Relaxed structures: WTaO4

In WTaO4, one O atom in 16 (next to 2 Ta and 1 W) was replaced by N, F or Cl. All runs used one cell of 24 atoms, in which the atoms and the lattice relaxed.

WTaO4 (P-421m), relaxed in r2SCAN+rVV10:
{"group": "P-42_1m", "cell": {"a": 4.912, "c": 5.663}, "sites": [["O", "4e", 0.2058, 0.2942, 0.8706], ["O", "4e", 0.2223, 0.2777, 0.3743], ["Ta", "2c", 0, 0.5, 0.1416], ["W", "2c", 0, 0.5, 0.6033]]}

N substituting for O (next to 2 Ta and 1 W) in WTaO4 (P-421m), 1 in 16, relaxed in r2SCAN:
24
Lattice="4.915 4.915 0.0093 4.9205 -4.9205 0 -4.9238 -0.0033 -5.6951" pbc="T T T"
O 1.441 -3.93 -4.967
O -1.47 -1.019 -4.967
O 3.492 -1.006 -4.963
O 1.454 1.031 -4.963
Ta 0.002 -2.458 -4.914
Ta 0.001 2.462 -4.872
O -1.096 1.365 -3.625
O 1.085 3.546 -3.574
O 1.087 -1.373 -3.495
W 2.462 0.001 -3.477
W -2.453 0.008 -3.44
O 3.817 1.357 -3.436
O 3.522 -1.119 -2.202
O 1.342 1.062 -2.202
W 4.921 2.461 -2.224
W 4.93 -2.45 -2.132
O 6.302 1.095 -2.144
O 3.556 3.841 -2.144
Ta 7.314 -0.067 -0.808
Ta 2.458 -0.003 -0.802
O 3.927 -3.454 -0.693
N 5.916 -1.465 -0.716
O 1.028 -1.433 -0.737
O 3.903 1.443 -0.732

N substituting for O (next to 2 Ta and 1 W) in WTaO4 (P-421m), 1 in 16, relaxed in PBE:
24
Lattice="4.9595 4.9595 0.0091 4.9534 -4.9534 0 -4.9624 -0.009 -5.7133" pbc="T T T"
O 1.441 -3.955 -4.984
Ta 0.007 -2.47 -4.985
O -1.478 -1.036 -4.984
O 3.517 -1.011 -4.987
O 1.465 1.041 -4.987
Ta 0 2.477 -4.94
O -1.076 1.4 -3.617
O 1.066 3.543 -3.564
O 1.068 -1.409 -3.513
W -2.475 0.001 -3.469
W 2.482 0.006 -3.479
O 3.876 1.399 -3.451
O 3.556 -1.117 -2.215
O 1.359 1.079 -2.215
O 6.353 1.112 -2.195
O 3.588 3.877 -2.195
W 4.963 -2.467 -2.076
W 4.959 2.483 -2.14
Ta 2.476 0 -0.797
Ta 7.386 -0.044 -0.801
O 3.929 -3.502 -0.686
O 1.049 -1.428 -0.728
N 5.98 -1.45 -0.718
O 3.913 1.436 -0.725

N substituting for O (next to 2 Ta and 1 W) in WTaO4 (P-421m), 1 in 16, relaxed in r2SCAN+rVV10:
24
Lattice="4.906 4.906 0.0088 4.9105 -4.9105 0 -4.914 -0.0035 -5.6813" pbc="T T T"
O 1.435 -3.922 -4.955
O -1.467 -1.02 -4.955
O 3.489 -1.003 -4.953
O 1.452 1.034 -4.953
Ta 0.001 -2.454 -4.905
Ta 0.003 2.458 -4.864
O -1.092 1.363 -3.617
O 1.083 3.538 -3.562
O 1.084 -1.371 -3.487
W 2.457 0.002 -3.472
W -2.448 0.007 -3.433
O 3.811 1.355 -3.425
O 3.514 -1.119 -2.198
O 1.336 1.058 -2.198
W 4.912 2.457 -2.213
W 4.919 -2.446 -2.126
O 6.291 1.096 -2.141
O 3.551 3.835 -2.141
Ta 7.303 -0.063 -0.806
Ta 2.454 -0.001 -0.8
O 3.914 -3.452 -0.69
N 5.906 -1.459 -0.712
O 1.028 -1.428 -0.734
O 3.893 1.438 -0.729

F substituting for O (next to 2 Ta and 1 W) in WTaO4 (P-421m), 1 in 16, relaxed in r2SCAN:
24
Lattice="4.9729 4.9729 -0.0223 4.9115 -4.9115 0 -4.9278 -0.0163 -5.6747" pbc="T T T"
O 1.434 -3.892 -4.953
O -1.436 -1.022 -4.953
O 3.464 -0.978 -4.979
O 1.478 1.008 -4.979
Ta 0.022 2.478 -4.914
Ta -0.035 -2.491 -4.772
O -1.087 1.369 -3.578
O 3.84 1.384 -3.551
O 1.13 3.586 -3.569
O 1.084 -1.372 -3.53
W -2.468 -0.012 -3.424
W 2.454 -0.002 -3.428
W 4.917 -2.45 -2.365
W 4.943 2.488 -2.254
O 3.581 -1.073 -2.112
O 1.382 1.125 -2.112
O 6.336 1.141 -2.133
O 3.597 3.881 -2.133
O 3.932 -3.436 -0.754
Ta 2.467 0.012 -0.817
Ta 7.555 0.188 -0.839
O 1.004 -1.452 -0.729
F 5.965 -1.403 -0.737
O 3.921 1.465 -0.747

F substituting for O (next to 2 Ta and 1 W) in WTaO4 (P-421m), 1 in 16, relaxed in PBE:
24
Lattice="5.0123 5.0123 -0.0211 4.9432 -4.9432 0 -4.9639 -0.0208 -5.7183" pbc="T T T"
O 1.438 -3.921 -4.99
O -1.45 -1.033 -4.99
O 3.488 -0.981 -5.017
O 1.491 1.017 -5.017
Ta 0.025 2.496 -4.962
Ta -0.039 -2.51 -4.808
O 1.086 -1.386 -3.556
O -1.091 1.38 -3.606
O 3.872 1.401 -3.572
O 1.136 3.608 -3.591
W -2.486 -0.015 -3.459
W 2.472 0 -3.462
W 4.948 -2.466 -2.385
W 4.982 2.51 -2.261
O 3.6 -1.079 -2.125
O 1.392 1.129 -2.125
O 6.387 1.152 -2.148
O 3.624 3.915 -2.148
O 3.959 -3.456 -0.761
Ta 2.486 0.014 -0.819
Ta 7.614 0.199 -0.843
O 3.95 1.478 -0.752
O 1.011 -1.461 -0.735
F 6.004 -1.411 -0.743

F substituting for O (next to 2 Ta and 1 W) in WTaO4 (P-421m), 1 in 16, relaxed in r2SCAN+rVV10:
24
Lattice="4.9618 4.9618 -0.0219 4.9023 -4.9023 0 -4.9178 -0.0155 -5.6618" pbc="T T T"
O 3.456 -0.98 -4.967
O 1.472 1.005 -4.967
O 1.432 -3.883 -4.942
O -1.431 -1.02 -4.942
Ta 0.021 2.472 -4.904
Ta -0.034 -2.485 -4.766
O -1.085 1.366 -3.57
O 1.127 3.578 -3.563
O 1.082 -1.369 -3.524
O 3.832 1.381 -3.546
W -2.463 -0.011 -3.415
W 2.45 -0.001 -3.419
W 4.909 -2.445 -2.357
W 4.933 2.482 -2.249
O 3.575 -1.071 -2.105
O 1.38 1.124 -2.105
O 6.321 1.136 -2.126
O 3.588 3.87 -2.126
O 3.925 -3.429 -0.753
Ta 2.462 0.011 -0.813
Ta 7.537 0.183 -0.836
O 1.003 -1.449 -0.728
F 5.955 -1.398 -0.734
O 3.912 1.46 -0.746

Cl substituting for O (next to 2 Ta and 1 W) in WTaO4 (P-421m), 1 in 16, relaxed in r2SCAN:
24
Lattice="5.0587 5.0587 -0.0271 4.8787 -4.8787 0 -4.9513 -0.0726 -5.7674" pbc="T T T"
O 3.525 -0.854 -5.072
O 1.585 1.086 -5.072
O 1.36 -3.962 -5.015
O -1.522 -1.079 -5.015
Ta 0.043 2.482 -5.034
Ta -0.099 -2.538 -4.737
O -1.097 1.342 -3.73
O 1.173 3.613 -3.655
O 1.049 -1.39 -3.557
W -2.464 -0.024 -3.487
W 2.44 0.001 -3.491
O 3.842 1.402 -3.51
W 4.913 -2.405 -2.503
W 4.969 2.53 -2.254
O 3.495 -1.107 -2.171
O 1.332 1.055 -2.171
O 6.454 1.275 -2.166
O 3.714 4.014 -2.166
Ta 7.749 0.431 -0.876
O 4.01 -3.308 -0.765
Ta 2.429 -0.01 -0.839
O 3.927 1.488 -0.759
O 0.98 -1.459 -0.744
Cl 6.024 -1.293 -0.742

Cl substituting for O (next to 2 Ta and 1 W) in WTaO4 (P-421m), 1 in 16, relaxed in PBE:
24
Lattice="5.0939 5.0939 -0.0279 4.9097 -4.9097 0 -4.9839 -0.0743 -5.8128" pbc="T T T"
O 1.37 -3.985 -5.057
O -1.53 -1.085 -5.057
O 3.543 -0.863 -5.11
O 1.592 1.088 -5.11
Ta 0.045 2.5 -5.084
Ta -0.098 -2.553 -4.78
O -1.1 1.355 -3.759
O 1.176 3.631 -3.683
O 1.053 -1.401 -3.584
W -2.488 -0.033 -3.523
W 2.462 0.007 -3.525
O 3.877 1.422 -3.537
W 4.936 -2.428 -2.519
W 5.009 2.554 -2.267
O 3.527 -1.1 -2.183
O 1.354 1.073 -2.183
O 6.494 1.279 -2.181
O 3.734 4.039 -2.181
Ta 7.793 0.428 -0.883
O 4.029 -3.335 -0.769
Cl 6.058 -1.307 -0.753
Ta 2.451 -0.004 -0.842
O 3.961 1.506 -0.767
O 0.989 -1.466 -0.749

Cl substituting for O (next to 2 Ta and 1 W) in WTaO4 (P-421m), 1 in 16, relaxed in r2SCAN+rVV10:
24
Lattice="5.0471 5.0471 -0.026 4.8665 -4.8665 0 -4.94 -0.0735 -5.7574" pbc="T T T"
O 3.517 -0.853 -5.063
O 1.581 1.084 -5.063
O 1.355 -3.953 -5.007
O -1.519 -1.078 -5.007
Ta 0.041 2.475 -5.026
Ta -0.098 -2.532 -4.731
O -1.096 1.338 -3.726
O 1.171 3.604 -3.651
O 1.047 -1.387 -3.551
W -2.458 -0.024 -3.479
W 2.434 0.001 -3.484
O 3.832 1.398 -3.504
W 4.901 -2.399 -2.498
O 3.485 -1.107 -2.163
O 1.326 1.051 -2.163
O 6.439 1.274 -2.16
W 4.956 2.523 -2.249
O 3.707 4.005 -2.16
Ta 7.732 0.433 -0.873
O 4.004 -3.296 -0.763
Ta 2.422 -0.011 -0.835
O 3.915 1.482 -0.757
O 0.977 -1.456 -0.744
Cl 6.012 -1.288 -0.743
